Relaxed structures from a DFT study of interstitial Co in ZrO2 (P21/c)

They can include metastable forms and reference structures, such as a clean host or a free molecule. Learned potentials proposed many of the starting structures, and made any amorphous part.

A periodic cell (CoO96Zr48, charge +2, atomic moments summing to 1 μB), relaxed in r2SCAN:
145
Lattice="-4.2916 10.4506 -5.2504 -4.2916 -10.4506 -5.2504 -6.8758 0 10.5295" pbc="T T T"
Zr -7.905 0.216 -8.838
O -8.813 -1.336 -7.733
O -6.924 -4.348 -7.065
O -6.975 0.87 -7.046
Zr -10.409 -0.217 -6.717
Zr -8.107 -2.833 -6.341
Zr -8.128 2.428 -6.318
O -6.367 -1.737 -6.119
O -6.377 3.486 -6.062
O -4.529 -3.959 -5.37
O -4.535 1.271 -5.375
O -4.532 6.497 -5.364
O -4.558 -9.167 -5.317
O -9.686 1.268 -5.339
O -9.204 -1.267 -5.144
O -7.355 -3.471 -4.433
O -7.344 1.764 -4.423
O -7.367 6.97 -4.424
Zr -10.762 -2.428 -4.164
Zr -5.61 -2.398 -4.161
Zr -5.664 -7.593 -4.144
Zr -5.61 2.847 -4.14
Zr -5.659 8.047 -4.141
Zr -8.48 0.218 -3.766
Zr -8.545 -5.007 -3.722
Zr -3.392 -5.004 -3.722
Zr -3.387 0.217 -3.725
Zr -8.545 5.44 -3.709
Zr -3.383 5.448 -3.728
O -6.766 -0.854 -3.468
O -6.812 -6.075 -3.436
O -11.915 -0.87 -3.435
O -6.806 4.359 -3.436
O -5.058 -9.058 -2.676
O -10.117 -3.891 -2.724
O -4.964 -3.878 -2.739
O -10.077 1.336 -2.749
O -4.956 1.35 -2.736
O -4.957 6.58 -2.736
O -9.539 -1.393 -2.556
O -4.482 -6.559 -2.508
O -4.465 -1.347 -2.512
O -9.641 3.87 -2.495
O -4.473 3.892 -2.508
O -7.786 -4.376 -1.796
O -2.632 -4.356 -1.812
O -7.796 0.844 -1.797
O -2.632 0.88 -1.801
O -7.792 6.091 -1.795
O -12.903 0.817 -1.683
Zr -10.983 -0.217 -1.644
Zr -6.053 -5.445 -1.51
Zr -6.043 -0.221 -1.518
Zr -6.053 5.01 -1.522
Zr -8.933 -2.858 -1.089
Zr -3.824 -2.833 -1.103
Zr -8.939 2.404 -1.09
Zr -3.831 2.398 -1.095
Zr -8.988 7.603 -1.092
O -7.244 -6.979 -0.798
O -7.217 -1.756 -0.817
O -2.077 -1.75 -0.816
O -12.419 -1.632 -0.776
O -7.232 3.481 -0.808
O -2.094 3.493 -0.814
O -7.255 8.688 -0.808
O -5.392 -3.96 -0.106
O -10.554 -3.947 -0.093
O -10.551 1.251 -0.11
O -5.404 1.267 -0.104
O -10.554 6.489 -0.089
O -5.393 6.492 -0.108
Co -12.881 0.001 0.024
O -10.07 -6.491 0.139
O -4.914 -6.492 0.127
O -10.039 -1.284 0.085
O -4.903 -1.267 0.123
O -10.066 3.954 0.133
O -4.915 3.959 0.125
O -13.356 -3.465 0.832
O -8.213 -3.493 0.832
O -13.347 1.634 0.825
O -8.229 1.75 0.835
O -3.089 1.755 0.835
O -8.22 6.964 0.831
O -8.231 -8.714 0.887
Zr -6.491 -7.617 1.109
Zr -11.59 -2.448 1.124
Zr -6.476 -2.399 1.114
Zr -6.483 2.833 1.122
Zr -11.597 2.857 1.13
Zr -9.389 -5.013 1.545
Zr -9.387 0.212 1.535
Zr -4.264 0.22 1.537
Zr -9.395 5.453 1.543
O -12.861 -0.815 1.731
O -7.674 -6.102 1.833
O -7.674 -0.879 1.82
O -2.512 -0.844 1.816
O -12.842 4.31 1.837
O -7.674 4.356 1.831
O -10.97 -3.888 2.535
O -5.834 -3.892 2.528
O -10.988 1.345 2.521
O -5.842 1.347 2.531
O -10.985 6.565 2.539
O -10.542 -1.346 2.734
O -10.504 -6.563 2.763
O -5.351 -1.35 2.755
O -10.489 3.887 2.759
O -5.343 3.878 2.758
O -10.486 9.106 2.778
O -8.657 -4.361 3.471
O -8.665 0.86 3.458
O -3.542 0.855 3.487
O -8.632 6.141 3.462
Zr -6.923 -5.447 3.747
Zr -6.92 -0.217 3.744
Zr -6.914 5.005 3.741
Zr -12.085 -5.437 3.753
Zr -12.071 -0.182 3.753
Zr -12.079 4.998 3.755
Zr -9.884 -8.002 4.174
Zr -9.832 -2.825 4.174
Zr -9.825 2.397 4.172
Zr -4.697 2.398 4.18
Zr -9.877 7.594 4.169
O -8.118 -6.985 4.466
O -8.101 -1.742 4.455
O -8.097 3.484 4.454
O -6.26 1.258 5.173
O -10.921 -6.504 5.391
O -10.924 -1.258 5.376
O -5.772 -1.27 5.394
O -10.92 3.963 5.388
O -10.925 9.199 5.41
O -9.086 -3.484 6.095
O -9.082 1.742 6.093
Zr -7.358 -2.397 6.377
Zr -7.351 2.826 6.375
Zr -5.112 0.182 6.796
O -8.518 -0.86 7.091
O -8.526 4.362 7.078
O -6.639 1.346 7.815
Zr -7.795 -0.212 9.014

A periodic cell (CoO96Zr48, charge +4, atomic moments summing to 2.9 μB), relaxed in r2SCAN:
145
Lattice="-4.2916 10.4506 -5.2504 -4.2916 -10.4506 -5.2504 -6.8758 0 10.5295" pbc="T T T"
Zr -8.004 0.261 -8.813
O -8.808 -1.317 -7.741
O -6.928 -4.332 -7.074
O -6.969 0.878 -7.099
Zr -10.437 -0.214 -6.699
Zr -8.106 -2.819 -6.34
Zr -8.125 2.451 -6.313
O -6.366 -1.715 -6.15
O -6.372 3.488 -6.065
O -4.534 -3.954 -5.368
O -4.531 1.274 -5.364
O -4.519 6.516 -5.364
O -4.575 -9.138 -5.308
O -9.676 1.269 -5.335
O -9.213 -1.267 -5.151
O -7.358 -3.458 -4.438
O -7.329 1.764 -4.439
O -7.365 6.985 -4.41
Zr -5.701 -7.573 -4.151
Zr -10.763 -2.45 -4.173
Zr -5.603 -2.402 -4.161
Zr -5.599 2.859 -4.137
Zr -5.669 8.044 -4.138
Zr -8.452 0.216 -3.787
Zr -8.55 -5.007 -3.726
Zr -3.396 -4.998 -3.714
Zr -3.384 0.221 -3.717
Zr -8.545 5.435 -3.708
Zr -3.385 5.457 -3.729
O -6.742 -0.841 -3.486
O -6.812 -6.055 -3.441
O -11.92 -0.877 -3.386
O -6.802 4.365 -3.441
O -5.098 -9.034 -2.661
O -10.117 -3.896 -2.717
O -4.961 -3.872 -2.734
O -10.082 1.319 -2.744
O -4.955 1.359 -2.73
O -4.959 6.593 -2.733
O -9.498 -1.417 -2.575
O -4.48 -6.554 -2.517
O -4.453 -1.342 -2.511
O -9.638 3.859 -2.501
O -4.466 3.906 -2.515
O -7.786 -4.396 -1.794
O -2.627 -4.352 -1.811
O -7.816 0.821 -1.796
O -2.624 0.888 -1.799
O -7.796 6.086 -1.792
Zr -10.883 -0.262 -1.674
O -12.953 0.766 -1.57
Zr -6.047 -5.443 -1.508
Zr -6.037 -0.22 -1.518
Zr -6.053 5.017 -1.526
Zr -8.895 -2.878 -1.084
Zr -3.817 -2.824 -1.103
Zr -8.928 2.408 -1.096
Zr -3.843 2.404 -1.098
Zr -8.998 7.593 -1.097
O -7.24 -6.991 -0.795
O -7.196 -1.771 -0.824
O -2.036 -1.754 -0.813
O -12.409 -1.578 -0.773
O -7.233 3.466 -0.825
O -2.102 3.506 -0.821
O -7.269 8.689 -0.795
O -10.546 -3.956 -0.089
O -5.377 -3.96 -0.102
O -10.629 1.19 -0.096
O -5.416 1.266 -0.105
O -10.555 6.476 -0.087
O -5.395 6.497 -0.107
Co -12.876 0.004 0.023
O -10.064 -6.495 0.134
O -4.91 -6.497 0.122
O -10.02 -1.312 0.073
O -4.891 -1.265 0.121
O -10.078 3.935 0.13
O -4.929 3.961 0.118
O -8.203 -3.505 0.836
O -13.344 -3.421 0.834
O -13.355 1.583 0.82
O -8.273 1.756 0.829
O -3.109 1.77 0.839
O -8.225 6.964 0.831
O -8.232 -8.734 0.915
Zr -6.491 -7.63 1.105
Zr -11.539 -2.521 1.116
Zr -6.463 -2.403 1.114
Zr -6.489 2.824 1.119
Zr -11.584 2.864 1.146
Zr -9.366 -5.034 1.548
Zr -9.389 0.198 1.545
Zr -4.269 0.22 1.535
Zr -9.394 5.453 1.543
O -12.811 -0.763 1.614
O -7.669 -6.117 1.84
O -7.681 -0.886 1.814
O -2.493 -0.822 1.814
O -12.852 4.289 1.832
O -7.678 4.354 1.827
O -10.951 -3.895 2.539
O -5.839 -3.905 2.531
O -11.002 1.349 2.531
O -5.853 1.343 2.527
O -10.988 6.564 2.541
O -5.352 -1.358 2.747
O -10.589 -1.348 2.724
O -5.346 3.872 2.75
O -10.521 -6.554 2.756
O -10.485 3.89 2.755
O -10.471 9.105 2.766
O -8.658 -4.384 3.483
O -8.678 0.848 3.458
O -3.564 0.843 3.502
O -8.621 6.164 3.463
Zr -6.921 -5.455 3.745
Zr -12.106 -5.416 3.747
Zr -6.922 -0.22 3.733
Zr -6.91 5 3.731
Zr -12.054 -0.157 3.79
Zr -12.08 5 3.753
Zr -9.934 -7.928 4.179
Zr -9.826 -2.832 4.182
Zr -9.818 2.404 4.175
Zr -4.703 2.403 4.177
Zr -9.89 7.59 4.151
O -8.104 -1.749 4.45
O -8.093 3.481 4.448
O -8.129 -7.027 4.462
O -6.263 1.254 5.172
O -10.927 -6.493 5.384
O -10.919 -1.252 5.374
O -5.775 -1.273 5.381
O -10.919 3.976 5.383
O -10.852 9.258 5.393
O -9.089 -3.478 6.098
O -9.078 1.751 6.096
Zr -7.364 -2.402 6.371
Zr -7.356 2.834 6.364
Zr -5.129 0.159 6.756
O -8.504 -0.847 7.088
O -8.523 4.386 7.062
O -6.593 1.35 7.822
Zr -7.793 -0.197 9.002

A periodic cell (CoO48Zr24, charge +1, atomic moments summing to 2 μB), relaxed in r2SCAN:
73
Lattice="6.0144 -5.2253 -5.2696 6.0144 5.2253 -5.2696 3.4302 0 10.5104" pbc="T T T"
O 8.525 0.851 -7.111
Zr 10.275 -0.219 -6.871
Zr 7.337 -2.828 -6.381
Zr 7.348 2.377 -6.399
O 9.108 -1.756 -6.156
O 10.853 1.235 -5.372
O 11.501 -1.234 -5.267
O 6.273 -1.285 -5.166
O 6.265 3.947 -5.182
O 8.083 1.717 -4.459
O 8.145 -3.48 -4.423
Zr 10.001 -2.392 -4.368
Zr 9.796 2.818 -4.16
Zr 6.918 0.189 -3.761
Zr 12.096 0.212 -3.761
O 8.678 -0.961 -3.461
O 5.332 -3.892 -2.751
O 5.363 1.32 -2.785
O 10.494 1.334 -2.757
O 11.058 -1.34 -2.602
O 5.839 3.856 -2.584
Co 8.519 -2.774 -2.455
O 5.796 -1.359 -2.526
O 7.7 0.829 -1.856
O 2.503 0.864 -1.812
O 12.831 0.853 -1.834
O 7.62 -4.429 -1.743
Zr 4.223 -0.228 -1.562
Zr 9.459 -0.203 -1.574
Zr 14.568 -0.229 -1.57
Zr 6.547 2.371 -1.179
Zr 6.33 -2.837 -1.045
O 8.278 3.41 -0.877
O 3.072 -1.772 -0.836
O 8.162 -1.738 -0.848
O 4.953 1.253 -0.177
O 10.081 1.254 -0.136
O 5.36 -1.278 0.108
O 10.527 -1.287 0.053
O 7.194 -3.438 0.827
O 12.394 1.742 0.79
O 7.215 1.759 0.796
Zr 8.964 -2.412 1.088
Zr 8.975 2.813 1.078
Zr 0.891 0.186 1.505
Zr 6.065 0.202 1.506
Zr 11.21 0.208 1.486
O 12.951 -0.872 1.735
O 2.627 -0.871 1.806
O 7.794 -0.855 1.76
O 7.832 4.381 1.75
O 9.625 -3.879 2.494
O 9.624 1.331 2.482
O 4.393 1.361 2.485
O 4.969 -1.355 2.723
O 10.111 -1.356 2.708
O 10.129 3.868 2.709
O 6.764 0.841 3.416
Zr 3.408 -0.26 3.742
Zr 8.535 -0.22 3.699
Zr 5.641 -2.841 4.138
Zr 5.63 2.397 4.133
O 7.379 -1.758 4.405
O 7.377 3.45 4.383
O 9.225 -3.968 5.129
O 9.197 1.248 5.104
O 4.032 1.259 5.134
O 4.547 -1.276 5.353
O 6.366 1.744 6.05
Zr 8.104 -2.401 6.331
Zr 8.116 2.808 6.312
Zr 5.186 0.213 6.763
O 6.924 -0.865 7.032

A periodic cell (CoO48Zr24, atomic moments summing to 1.1 μB), relaxed in r2SCAN:
73
Lattice="6.0144 -5.2253 -5.2696 6.0144 5.2253 -5.2696 3.4302 0 10.5104" pbc="T T T"
O 8.512 0.879 -7.06
Zr 10.252 -0.195 -6.8
Zr 7.335 -2.827 -6.379
Zr 7.338 2.422 -6.356
O 9.065 -1.732 -6.111
O 10.926 1.31 -5.382
O 6.206 -1.254 -5.179
O 11.372 -1.213 -5.166
O 6.251 3.977 -5.151
O 8.06 -3.45 -4.445
O 8.073 1.775 -4.425
Zr 9.807 -2.356 -4.177
Zr 9.847 2.83 -4.162
Zr 6.888 0.236 -3.742
Zr 12.009 0.268 -3.684
O 8.602 -0.858 -3.466
O 5.321 -3.856 -2.767
O 5.311 1.367 -2.759
O 10.312 1.301 -2.696
O 5.809 -1.353 -2.547
O 10.945 -1.338 -2.548
O 5.812 3.904 -2.527
O 7.632 -4.379 -1.796
O 7.579 0.832 -1.765
O 2.507 0.862 -1.806
O 12.711 0.717 -1.706
Zr 14.527 -0.203 -1.553
Zr 4.247 -0.198 -1.542
Zr 9.351 -0.216 -1.522
Zr 6.473 -2.816 -1.147
Zr 11.533 2.34 -1.069
Zr 6.466 2.44 -1.115
O 8.239 -1.813 -0.864
O 8.23 3.47 -0.858
O 3.081 -1.74 -0.829
O 9.966 1.242 -0.058
O 4.877 1.302 -0.133
O 5.418 -1.227 0.087
O 10.598 -1.244 0.067
O 7.293 -3.482 0.838
O 12.347 1.786 0.825
O 7.156 1.895 0.845
Zr 9.074 -2.393 1.052
Zr 8.941 2.873 1.109
Zr 0.895 0.223 1.521
Zr 11.182 0.233 1.53
Zr 6.033 0.321 1.488
O 7.927 -0.648 1.634
O 2.643 -0.834 1.796
O 12.944 -0.828 1.768
O 7.791 4.436 1.778
Co 6.69 -2.145 2.101
O 9.647 -3.871 2.504
O 4.443 1.386 2.508
O 9.62 1.386 2.539
O 4.971 -1.313 2.721
O 10.134 -1.328 2.723
O 10.116 3.899 2.726
O 6.77 0.845 3.44
Zr 3.373 -0.202 3.717
Zr 8.542 -0.175 3.698
Zr 5.623 2.418 4.13
O 7.339 -1.809 4.228
O 7.405 3.41 4.386
O 9.173 -3.946 5.122
O 4.056 1.269 5.13
O 9.185 1.272 5.134
O 4.513 -1.26 5.364
O 6.34 1.787 6.082
Zr 8.095 -2.402 6.31
Zr 8.088 2.844 6.344
Zr 5.192 0.218 6.775
O 6.945 -0.839 7.002

A periodic cell (CoO48Zr24, atomic moments summing to 1.1 μB), relaxed in r2SCAN:
73
Lattice="6.0144 -5.2253 -5.2696 6.0144 5.2253 -5.2696 3.4302 0 10.5104" pbc="T T T"
O 8.476 0.816 -7.028
Zr 10.232 -0.254 -6.76
Zr 7.35 -2.869 -6.39
Zr 7.336 2.387 -6.364
O 9.083 -1.816 -6.086
O 10.85 1.212 -5.291
O 6.258 -1.252 -5.185
O 11.447 -1.284 -5.159
O 6.223 3.951 -5.152
O 8.189 -3.625 -4.527
O 8.053 1.789 -4.43
Zr 9.907 -2.465 -4.195
Zr 4.733 -2.447 -4.138
Zr 9.786 2.829 -4.115
Zr 6.895 0.261 -3.764
Zr 6.841 -5.009 -3.697
Zr 12.033 0.179 -3.696
O 8.676 -0.814 -3.537
Co 7.592 -2.426 -3.098
O 5.2 -3.968 -2.656
O 5.325 1.329 -2.74
O 10.478 1.335 -2.708
O 5.915 -1.399 -2.527
O 10.963 -1.366 -2.503
O 5.815 3.855 -2.511
O 7.707 -4.241 -1.882
O 2.529 0.833 -1.817
O 7.674 0.868 -1.836
O 12.823 0.86 -1.81
Zr 4.244 -0.248 -1.532
Zr 9.397 -0.225 -1.51
Zr 14.548 -0.247 -1.538
Zr 6.495 2.377 -1.113
Zr 6.384 -2.88 -0.964
O 3.067 -1.765 -0.805
O 8.152 -1.704 -0.777
O 8.204 3.506 -0.801
O 4.946 1.231 -0.129
O 10.057 1.245 -0.109
O 5.36 -1.298 0.148
O 10.531 -1.291 0.109
O 7.251 -3.567 0.827
O 7.256 1.7 0.803
O 12.394 1.711 0.829
Zr 8.982 -2.421 1.097
Zr 8.966 2.817 1.108
Zr 6.078 0.188 1.535
Zr 11.206 0.199 1.531
O 7.767 -0.942 1.844
O 12.911 -0.916 1.824
O 7.76 4.299 1.846
O 2.588 -0.891 1.858
O 9.644 -3.92 2.502
O 4.529 1.299 2.512
O 9.62 1.323 2.508
O 10.11 -1.383 2.723
O 10.118 3.862 2.736
O 4.945 -1.359 2.77
O 6.826 0.858 3.447
Zr 3.383 -0.226 3.729
Zr 8.543 -0.248 3.735
Zr 5.633 -2.845 4.188
Zr 5.626 2.366 4.158
O 7.353 -1.758 4.47
O 7.331 3.479 4.456
O 9.196 -3.966 5.139
O 4.041 1.253 5.14
O 9.182 1.271 5.134
O 4.529 -1.289 5.387
O 6.37 1.709 6.073
Zr 8.093 2.82 6.361
Zr 5.214 0.182 6.782
O 6.965 -0.9 7.083

A periodic cell (CoO96Zr48, charge +4, atomic moments summing to 2.9 μB), relaxed in r2SCAN:
145
Lattice="-4.2916 10.4506 -5.2504 -4.2916 -10.4506 -5.2504 -6.8758 0 10.5295" pbc="T T T"
Zr -7.664 0.21 -8.97
O -8.762 -1.362 -7.764
O -6.895 -4.424 -7.062
O -6.922 0.865 -7.051
Zr -10.318 -0.244 -6.756
Zr -8.102 -2.844 -6.35
Zr -8.104 2.395 -6.333
O -6.365 -1.773 -6.089
O -6.346 3.463 -6.06
O -4.505 -3.942 -5.359
O -4.537 6.494 -5.353
O -4.551 -9.194 -5.349
O -9.676 1.256 -5.346
O -4.439 1.264 -5.328
O -9.185 -1.291 -5.134
O -7.359 -3.499 -4.442
O -7.347 1.729 -4.416
O -7.352 6.969 -4.429
Zr -10.77 -2.405 -4.151
Zr -5.66 -2.419 -4.151
Zr -5.607 -7.682 -4.104
Zr -5.639 2.817 -4.141
Zr -5.632 8.058 -4.141
Zr -8.532 -5.018 -3.711
Zr -3.38 -5.001 -3.715
Zr -3.486 0.088 -3.72
Zr -8.565 0.213 -3.717
Zr -8.543 5.44 -3.722
Zr -3.436 5.462 -3.737
O -6.79 -6.113 -3.524
O -11.953 -0.839 -3.458
O -6.822 -0.885 -3.442
O -6.772 4.369 -3.436
O -4.96 -9.11 -2.725
O -10.113 -3.88 -2.729
O -4.963 -3.881 -2.737
O -4.995 1.308 -2.68
O -10.143 1.35 -2.723
O -4.943 6.549 -2.733
O -4.471 -6.583 -2.523
O -9.661 -1.341 -2.501
O -4.482 -1.343 -2.514
O -4.439 3.823 -2.495
O -9.615 3.881 -2.497
O -7.789 -4.377 -1.806
O -2.643 -4.358 -1.8
O -7.831 0.848 -1.782
O -13.028 0.859 -1.8
O -2.618 0.996 -1.809
O -7.797 6.085 -1.783
Zr -6.033 -5.432 -1.532
Zr -6.127 -0.255 -1.52
Zr -11.218 -0.204 -1.501
Zr -6.099 5.019 -1.51
Zr -8.978 -2.823 -1.097
Zr -3.827 -2.839 -1.083
Zr -8.992 2.397 -1.085
Zr -8.973 7.631 -1.082
Zr -4.127 2.368 -0.95
O -2.054 3.352 -1.038
O -7.168 -6.999 -0.862
O -7.241 -1.773 -0.812
O -12.404 -1.733 -0.796
O -2.108 -1.69 -0.815
O -7.22 3.441 -0.804
O -7.229 8.7 -0.813
O -5.393 -3.961 -0.104
O -10.546 -3.932 -0.089
O -10.581 1.274 -0.094
O -10.558 6.521 -0.088
O -5.389 6.474 -0.104
O -9.915 -6.405 0.043
O -5.517 1.21 -0.039
O -4.886 -6.492 0.118
O -10.07 -1.251 0.127
O -4.908 -1.276 0.111
O -4.944 3.935 0.139
O -10.074 3.975 0.129
O -8.253 -8.648 0.836
O -13.337 -3.558 0.844
O -8.214 -3.428 0.836
O -3.106 1.747 0.788
O -13.397 1.769 0.841
O -8.224 6.983 0.837
O -8.284 1.772 0.879
Zr -6.467 -7.614 1.112
Zr -11.631 -2.384 1.11
Zr -6.474 -2.387 1.121
Zr -11.642 2.839 1.117
Zr -6.569 2.83 1.176
Zr -9.319 -4.949 1.546
Zr -9.426 5.475 1.534
Zr -9.424 0.215 1.557
Zr -4.258 0.17 1.563
O -7.619 -6.057 1.802
O -12.813 -0.864 1.827
O -2.504 -0.869 1.812
O -7.669 -0.841 1.835
O -12.824 4.368 1.831
O -7.696 4.379 1.832
O -10.975 -3.877 2.541
O -5.811 -3.871 2.529
O -5.812 1.347 2.545
O -10.983 6.595 2.547
O -10.982 1.364 2.552
O -10.429 -6.512 2.7
O -5.349 3.881 2.725
O -10.492 -1.339 2.764
O -5.338 -1.336 2.75
O -10.495 3.891 2.766
O -3.466 0.848 3.444
O -8.629 -4.325 3.467
O -8.658 0.904 3.546
O -8.651 6.107 3.457
Zr -6.892 -5.43 3.745
Zr -11.964 -5.32 3.744
Zr -12.076 -0.218 3.745
Zr -6.92 -0.205 3.734
Zr -6.896 5.073 3.699
Zr -12.085 5.018 3.755
Zr -4.586 2.399 4.089
Zr -9.852 2.455 4.138
Zr -9.824 -8.022 4.189
Zr -9.798 -2.801 4.179
Zr -9.824 7.609 4.178
O -8.11 -6.948 4.446
O -8.1 -1.715 4.471
O -8.057 3.503 4.496
O -6.223 1.297 5.145
O -11.015 -6.489 5.355
O -10.951 -1.284 5.388
O -5.775 -1.244 5.378
O -10.897 3.955 5.404
O -10.913 9.167 5.391
O -9.087 -3.451 6.114
Zr -7.01 2.901 6.187
O -9.091 1.838 6.314
Zr -7.351 -2.379 6.375
Zr -5.061 0.2 6.779
O -8.556 -0.813 7.094
O -8.536 4.165 7.123
O -6.858 1.473 7.818
Co -8.912 2.541 7.921
O -6.215 -1.31 8.009
Zr -7.723 -0.26 9.041

A periodic cell (CoO48Zr24, charge +4, net moment 3 μB), relaxed in HSE06:
73
Lattice="6.0144 -5.2253 -5.2696 6.0144 5.2253 -5.2696 3.4302 0 10.5104" pbc="T T T"
O 8.506 0.906 -7.061
Zr 10.162 -0.243 -6.744
O 9.031 -1.796 -6.058
O 10.947 1.242 -5.352
O 11.385 -1.309 -5.15
O 6.253 -1.244 -5.198
O 6.326 4.044 -5.154
O 8.112 -3.665 -4.481
O 8.169 1.797 -4.492
Zr 9.961 2.7 -4.182
Zr 9.906 -2.389 -4.141
Zr 7.038 0.242 -3.806
Zr 12.126 0.175 -3.731
Zr 6.582 -4.978 -3.572
O 8.694 -0.904 -3.489
O 5.413 1.336 -2.785
O 10.541 1.311 -2.757
O 5.221 -3.831 -2.666
O 5.966 -1.398 -2.616
O 11.001 -1.361 -2.518
O 5.772 3.887 -2.495
O 7.65 -4.392 -1.884
O 7.675 0.841 -1.855
O 12.863 0.889 -1.848
Zr 4.606 -0.252 -1.711
Zr 14.558 -0.203 -1.559
O 2.517 0.761 -1.561
Zr 9.416 -0.232 -1.53
Zr 6.557 -2.857 -1.064
Zr 6.547 2.402 -1.107
O 8.239 3.494 -0.913
O 8.262 -1.769 -0.82
O 3.075 -1.557 -0.797
O 4.85 1.175 -0.123
O 10.07 1.269 -0.148
O 5.456 -1.325 0.048
Co 2.593 0.005 -0.004
O 10.559 -1.27 0.109
O 7.29 -3.532 0.788
O 7.216 1.745 0.765
O 12.368 1.766 0.78
Zr 8.986 -2.386 1.09
Zr 8.97 2.811 1.062
O 2.655 -0.761 1.55
Zr 6.072 0.201 1.52
Zr 11.213 0.231 1.492
O 7.767 -0.89 1.808
O 12.953 -0.844 1.817
O 7.823 4.331 1.816
O 9.747 -3.872 2.533
O 4.472 1.336 2.511
O 9.628 1.361 2.479
O 4.868 -1.354 2.697
O 10.089 -1.311 2.718
O 10.143 3.889 2.721
O 6.792 0.892 3.414
Zr 3.422 -0.159 3.746
Zr 8.504 -0.176 3.692
Zr 5.629 -2.841 4.141
Zr 10.67 -2.7 4.143
Zr 10.724 2.39 4.103
Zr 5.644 2.412 4.169
O 7.325 -1.695 4.442
O 7.396 3.479 4.465
O 4.079 1.251 5.142
O 9.246 1.307 5.11
O 9.162 -3.903 5.182
O 4.52 -1.254 5.358
O 6.376 1.728 6.142
Zr 8.06 -2.372 6.293
Zr 8.067 2.823 6.336
Zr 5.178 0.158 6.753
O 6.965 -0.837 7.115

A periodic cell (CoO48Zr24, charge +3, net moment 2 μB), relaxed in HSE06:
73
Lattice="6.0144 -5.2253 -5.2696 6.0144 5.2253 -5.2696 3.4302 0 10.5104" pbc="T T T"
O 8.519 0.917 -7.078
Zr 10.182 -0.227 -6.747
O 9.036 -1.763 -6.048
O 10.93 1.266 -5.359
O 6.268 -1.267 -5.192
O 11.397 -1.284 -5.148
O 6.27 3.99 -5.134
O 8.137 -3.655 -4.491
O 8.164 1.767 -4.497
Zr 9.909 -2.378 -4.153
Zr 9.929 2.74 -4.161
Zr 7.021 0.226 -3.805
Zr 12.111 0.197 -3.734
Zr 6.641 -5.02 -3.578
O 8.685 -0.91 -3.473
O 5.417 1.339 -2.797
O 10.527 1.322 -2.754
O 5.251 -3.841 -2.682
O 5.937 -1.388 -2.604
O 10.999 -1.357 -2.522
O 5.768 3.884 -2.482
O 7.644 -4.378 -1.852
O 7.678 0.844 -1.853
O 12.852 0.879 -1.84
Zr 4.544 -0.212 -1.709
O 2.571 0.811 -1.657
Zr 9.419 -0.231 -1.53
Zr 14.551 -0.212 -1.547
Zr 6.53 -2.842 -1.068
Zr 6.543 2.399 -1.109
O 8.247 3.489 -0.895
O 8.248 -1.763 -0.824
O 3.048 -1.561 -0.781
O 4.9 1.227 -0.145
O 10.073 1.269 -0.141
Co 2.602 0.009 0.001
O 5.423 -1.292 0.052
O 10.555 -1.27 0.102
O 7.269 -3.505 0.801
O 7.233 1.753 0.777
O 12.385 1.755 0.779
Zr 8.988 -2.391 1.083
Zr 8.978 2.822 1.069
Zr 6.077 0.209 1.512
Zr 11.209 0.232 1.491
O 2.606 -0.805 1.646
O 7.78 -0.88 1.798
O 12.944 -0.849 1.818
O 7.819 4.346 1.813
O 9.713 -3.875 2.522
O 4.48 1.336 2.494
O 9.63 1.358 2.482
O 4.903 -1.353 2.708
O 10.103 -1.324 2.716
O 10.135 3.888 2.739
O 6.798 0.877 3.418
Zr 3.413 -0.173 3.722
Zr 8.52 -0.197 3.694
Zr 5.628 -2.837 4.147
Zr 10.707 -2.744 4.121
Zr 10.723 2.379 4.118
Zr 5.631 2.397 4.159
O 7.345 -1.72 4.429
O 7.373 3.47 4.452
O 4.066 1.252 5.134
O 9.235 1.281 5.109
O 9.197 -3.935 5.176
O 4.531 -1.256 5.368
O 6.371 1.732 6.121
Zr 8.087 -2.387 6.296
Zr 8.071 2.829 6.34
Zr 5.187 0.174 6.777
O 6.967 -0.856 7.084

A periodic cell (CoO48Zr24, charge +2, net moment 1 μB), relaxed in HSE06:
73
Lattice="6.0144 -5.2253 -5.2696 6.0144 5.2253 -5.2696 3.4302 0 10.5104" pbc="T T T"
O 8.524 0.901 -7.081
Zr 10.204 -0.223 -6.757
Zr 7.303 -2.783 -6.377
Zr 7.316 2.38 -6.386
O 9.05 -1.754 -6.062
O 10.931 1.271 -5.364
O 6.268 -1.273 -5.185
O 11.4 -1.275 -5.148
O 6.254 3.973 -5.135
O 8.128 -3.599 -4.481
O 8.15 1.754 -4.487
Zr 9.884 -2.381 -4.163
Zr 9.898 2.781 -4.172
Zr 6.996 0.221 -3.793
Zr 12.101 0.207 -3.738
Zr 6.704 -5.021 -3.601
O 8.677 -0.9 -3.469
O 5.404 1.34 -2.792
O 10.52 1.334 -2.759
O 5.272 -3.847 -2.695
O 5.914 -1.381 -2.587
O 10.991 -1.355 -2.524
O 5.781 3.884 -2.488
O 7.644 -4.375 -1.825
O 7.678 0.85 -1.846
O 12.84 0.872 -1.835
Zr 4.482 -0.207 -1.681
O 2.57 0.822 -1.712
Zr 9.416 -0.227 -1.535
Zr 14.55 -0.216 -1.549
Zr 6.518 -2.835 -1.074
Zr 6.535 2.397 -1.108
O 8.247 3.485 -0.874
O 8.245 -1.758 -0.824
O 3.056 -1.623 -0.796
O 4.928 1.25 -0.144
O 10.075 1.268 -0.141
Co 2.588 0.002 -0.004
O 5.423 -1.281 0.062
O 10.554 -1.269 0.102
O 7.259 -3.491 0.811
O 7.247 1.753 0.785
O 12.386 1.753 0.782
Zr 8.988 -2.394 1.085
Zr 8.985 2.83 1.075
Zr 6.079 0.214 1.511
Zr 11.213 0.226 1.496
O 2.603 -0.821 1.701
O 7.79 -0.872 1.795
O 12.949 -0.854 1.809
O 7.812 4.349 1.81
O 9.695 -3.878 2.519
O 4.485 1.339 2.493
O 9.639 1.354 2.484
O 4.921 -1.348 2.71
O 10.11 -1.335 2.721
O 10.13 3.885 2.739
O 6.804 0.875 3.419
Zr 3.404 -0.186 3.717
Zr 8.53 -0.208 3.699
Zr 5.628 -2.833 4.146
Zr 5.63 2.393 4.155
O 7.356 -1.734 4.419
O 7.367 3.472 4.445
O 4.062 1.255 5.132
O 9.231 1.274 5.108
O 9.194 -3.946 5.167
O 4.538 -1.257 5.369
O 6.369 1.736 6.103
Zr 8.098 -2.393 6.304
Zr 8.08 2.827 6.339
Zr 5.197 0.184 6.783
O 6.97 -0.855 7.057
